Relaxed structures: Na2TaNbO6

Biaxial strain was applied to Na2TaNbO6 in the (0001) plane. Positive strain is tensile. The atoms and the rest of the lattice relaxed, so that the only stress is the imposed one.

Na2TaNbO6 (R3), relaxed in LDA (VASP):
{"group": "R3", "cell": {"a": 5.312, "c": 15.239}, "sites": [["Na", "3a", 0, 0, 0.3579], ["Na", "3a", 0, 0, 0.6402], ["Nb", "3a", 0, 0, 0.1497], ["O", "9b", 0.0164, 0.6194, 0.4269], ["O", "9b", 0.0635, 0.3455, 0.9072], ["Ta", "3a", 0, 0, 0.8498]]}

Na2TaNbO6 (R3), -2% biaxial strain in the (0001) plane, relaxed in PBE (Quantum ESPRESSO):
{"group": "R3", "cell": {"a": 5.269, "c": 16.074}, "sites": [["Na", "3a", 0, 0, 0.3556], ["Na", "3a", 0, 0, 0.6427], ["Nb", "3a", 0, 0, 0.1506], ["O", "9b", 0.0126, 0.6195, 0.4295], ["O", "9b", 0.0599, 0.3452, 0.9044], ["Ta", "3a", 0, 0, 0.8492]]}

Na2TaNbO6 (R3), -1% biaxial strain in the (0001) plane, relaxed in PBE (Quantum ESPRESSO):
{"group": "R3", "cell": {"a": 5.322, "c": 15.974}, "sites": [["Na", "3a", 0, 0, 0.3567], ["Na", "3a", 0, 0, 0.6414], ["Nb", "3a", 0, 0, 0.1506], ["O", "9b", 0.0116, 0.6158, 0.4294], ["O", "9b", 0.0626, 0.3441, 0.9046], ["Ta", "3a", 0, 0, 0.8492]]}

Na2TaNbO6 (R3), +1% biaxial strain in the (0001) plane, relaxed in PBE (Quantum ESPRESSO):
{"group": "R3", "cell": {"a": 5.43, "c": 15.793}, "sites": [["Na", "3a", 0, 0, 0.3608], ["Na", "3a", 0, 0, 0.6413], ["Nb", "3a", 0, 0, 0.8498], ["O", "9b", 0.0086, 0.4003, 0.4283], ["O", "9b", 0.0673, 0.7243, 0.9042], ["Ta", "3a", 0, 0, 0.1504]]}

Na2TaNbO6 (R3), +2% biaxial strain in the (0001) plane, relaxed in PBE (Quantum ESPRESSO):
{"group": "R3", "cell": {"a": 5.484, "c": 15.712}, "sites": [["Na", "3a", 0, 0, 0.3616], ["Na", "3a", 0, 0, 0.6404], ["Nb", "3a", 0, 0, 0.8501], ["O", "9b", 0.0074, 0.402, 0.4282], ["O", "9b", 0.0693, 0.7274, 0.9044], ["Ta", "3a", 0, 0, 0.1501]]}

Na2TaNbO6 (R3), +2% biaxial strain in the (0001) plane, relaxed in LDA (VASP):
{"group": "R3", "cell": {"a": 5.418, "c": 15.027}, "sites": [["Na", "3a", 0, 0, 0.362], ["Na", "3a", 0, 0, 0.6399], ["Nb", "3a", 0, 0, 0.8506], ["O", "9b", 0.0103, 0.4014, 0.4257], ["O", "9b", 0.0688, 0.7208, 0.9068], ["Ta", "3a", 0, 0, 0.1499]]}

Na2TaNbO6 (R3), +2% biaxial strain in the (0001) plane, other dimensions held, relaxed in PBE (Quantum ESPRESSO):
{"group": "R3", "cell": {"a": 5.484, "c": 15.88}, "sites": [["Na", "3a", 0, 0, 0.3614], ["Na", "3a", 0, 0, 0.6409], ["Nb", "3a", 0, 0, 0.8498], ["O", "9b", 0.0072, 0.4023, 0.4288], ["O", "9b", 0.0695, 0.7278, 0.9037], ["Ta", "3a", 0, 0, 0.1504]]}
